Relaxed structures: LaNiO3

Shear strain was applied to LaNiO3 between [010] and [001]. The strain is the decrease of the right angle between them, in hundredths of a radian. Indices refer to the conventional cell of the ordered crystal (Imma). Only the atoms relaxed in the strained cells.

LaNiO3 (Imma), relaxed in r2SCAN+SOC:
{"group": "Imma", "cell": {"a": 5.38, "b": 7.577, "c": 5.452}, "sites": [["La", "4e", 0, 0.25, 0.4987], ["Ni", "4a", 0, 0, 0], ["O", "4e", 0, 0.25, 0.948], ["O", "8g", 0.25, 0.0268, 0.25]]}

LaNiO3 (Imma), relaxed in HSE12s:
{"group": "Imma", "cell": {"a": 5.418, "b": 7.304, "c": 5.513}, "sites": [["La", "4e", 0, 0.25, 0.502], ["Ni", "4a", 0, 0, 0], ["O", "4e", 0, 0.25, 0.9407], ["O", "8g", 0.25, 0.027, 0.25]]}

LaNiO3 (Imma), +0.75% shear strain between [010] and [001], relaxed in r2SCAN:
{"group": "C2/m", "cell": {"a": 9.302, "b": 5.38, "c": 5.453, "beta": 125.45}, "sites": [["La", "4i", 0.2496, 0, 0.7483], ["Ni", "2a", 0, 0, 0], ["Ni", "2d", 0, 0.5, 0.5], ["O", "4i", 0.2499, 0.5, 0.8018], ["O", "8j", 0.0267, 0.2497, 0.277]]}

LaNiO3 (Imma), +0.75% shear strain between [010] and [001], relaxed in PBEsol:
{"group": "C2/m", "cell": {"a": 9.244, "b": 5.341, "c": 5.451, "beta": 125.7}, "sites": [["La", "4i", 0.2495, 0, 0.748], ["Ni", "2a", 0, 0, 0], ["Ni", "2d", 0, 0.5, 0.5], ["O", "4i", 0.2498, 0.5, 0.8083], ["O", "8j", 0.0302, 0.2496, 0.2804]]}

LaNiO3 (Imma), +0.75% shear strain between [010] and [001], relaxed in HSE06:
{"group": "C2/m", "cell": {"a": 9.218, "b": 5.389, "c": 5.477, "beta": 126.02}, "sites": [["La", "4i", 0.2496, 0, 0.7493], ["Ni", "2a", 0, 0, 0], ["Ni", "2d", 0, 0.5, 0.5], ["O", "4i", 0.25, 0.5, 0.8071], ["O", "8j", 0.0276, 0.2498, 0.2779]]}

LaNiO3 (Imma), +1.5% shear strain between [010] and [001], relaxed in r2SCAN:
{"group": "C2/m", "cell": {"a": 9.269, "b": 5.38, "c": 5.453, "beta": 125.17}, "sites": [["La", "4i", 0.2491, 0, 0.7478], ["Ni", "2a", 0, 0, 0], ["Ni", "2d", 0, 0.5, 0.5], ["O", "4i", 0.2498, 0.5, 0.8018], ["O", "8j", 0.0268, 0.2494, 0.2772]]}

LaNiO3 (Imma), +1.5% shear strain between [010] and [001], relaxed in PBEsol:
{"group": "C2/m", "cell": {"a": 9.211, "b": 5.341, "c": 5.451, "beta": 125.42}, "sites": [["La", "4i", 0.249, 0, 0.7475], ["Ni", "2a", 0, 0, 0], ["Ni", "2d", 0, 0.5, 0.5], ["O", "4i", 0.2497, 0.5, 0.8082], ["O", "8j", 0.0302, 0.2492, 0.2807]]}

LaNiO3 (Imma), +1.5% shear strain between [010] and [001], relaxed in HSE06:
{"group": "C2/m", "cell": {"a": 9.185, "b": 5.389, "c": 5.477, "beta": 125.74}, "sites": [["La", "4i", 0.2492, 0, 0.7488], ["Ni", "2a", 0, 0, 0], ["Ni", "2d", 0, 0.5, 0.5], ["O", "4i", 0.2499, 0.5, 0.8071], ["O", "8j", 0.0276, 0.2496, 0.2783]]}

LaNiO3 (Imma), +2.25% shear strain between [010] and [001], relaxed in r2SCAN:
{"group": "C2/m", "cell": {"a": 9.236, "b": 5.38, "c": 5.453, "beta": 124.89}, "sites": [["La", "4i", 0.2487, 0, 0.7474], ["Ni", "2a", 0, 0, 0], ["Ni", "2d", 0, 0.5, 0.5], ["O", "4i", 0.2497, 0.5, 0.8018], ["O", "8j", 0.0268, 0.2492, 0.2775]]}

LaNiO3 (Imma), +2.25% shear strain between [010] and [001], relaxed in PBEsol:
{"group": "C2/m", "cell": {"a": 9.178, "b": 5.341, "c": 5.451, "beta": 125.13}, "sites": [["La", "4i", 0.2485, 0, 0.747], ["Ni", "2a", 0, 0, 0], ["Ni", "2d", 0, 0.5, 0.5], ["O", "4i", 0.2495, 0.5, 0.8081], ["O", "8j", 0.0302, 0.2488, 0.2811]]}

LaNiO3 (Imma), +2.25% shear strain between [010] and [001], relaxed in r2SCAN+SOC:
{"group": "C2/m", "cell": {"a": 9.235, "b": 5.38, "c": 5.453, "beta": 124.89}, "sites": [["La", "4i", 0.2487, 0, 0.7474], ["Ni", "2a", 0, 0, 0], ["Ni", "2d", 0, 0.5, 0.5], ["O", "4i", 0.2497, 0.5, 0.8019], ["O", "8j", 0.0269, 0.2492, 0.2775]]}

LaNiO3 (Imma), +2.25% shear strain between [010] and [001], relaxed in HSE06:
{"group": "C2/m", "cell": {"a": 9.152, "b": 5.389, "c": 5.477, "beta": 125.46}, "sites": [["La", "4i", 0.2488, 0, 0.7484], ["Ni", "2a", 0, 0, 0], ["Ni", "2d", 0, 0.5, 0.5], ["O", "4i", 0.2499, 0.5, 0.8072], ["O", "8j", 0.0277, 0.2494, 0.2787]]}
